Relaxed structures: NdLa

Biaxial strain was applied to NdLa in the (0001) plane. Positive strain is tensile. Indices refer to the conventional cell of the ordered crystal (R-3m). On the cubic axes of the simpler crystal in which La and Nd aren't told apart, (0001) is of the type {111}. The atoms and the rest of the lattice relaxed, so that the only stress is the imposed one.

NdLa (R-3m), -1.5% biaxial strain in the (0001) plane, spin-polarized, relaxed in PBE (VASP):
{"group": "R-3m", "cell": {"a": 3.627, "c": 18.251}, "sites": [["La", "3a", 0, 0, 0], ["Nd", "3b", 0, 0, 0.5]]}

NdLa (R-3m), -0.75% biaxial strain in the (0001) plane, spin-polarized, relaxed in PBE (VASP):
{"group": "R-3m", "cell": {"a": 3.654, "c": 18.202}, "sites": [["La", "3a", 0, 0, 0], ["Nd", "3b", 0, 0, 0.5]]}

NdLa (R-3m), +0.75% biaxial strain in the (0001) plane, spin-polarized, relaxed in PBE (VASP):
{"group": "R-3m", "cell": {"a": 3.709, "c": 18.099}, "sites": [["La", "3a", 0, 0, 0], ["Nd", "3b", 0, 0, 0.5]]}

NdLa (R-3m), +1.5% biaxial strain in the (0001) plane, spin-polarized, relaxed in PBE (VASP):
{"group": "R-3m", "cell": {"a": 3.737, "c": 17.953}, "sites": [["La", "3a", 0, 0, 0], ["Nd", "3b", 0, 0, 0.5]]}

NdLa (R-3m), +1.5% biaxial strain in the (0001) plane, other dimensions held, spin-polarized, relaxed in PBE (VASP):
{"group": "R-3m", "cell": {"a": 3.737, "c": 18.149}, "sites": [["La", "3a", 0, 0, 0], ["Nd", "3b", 0, 0, 0.5]]}
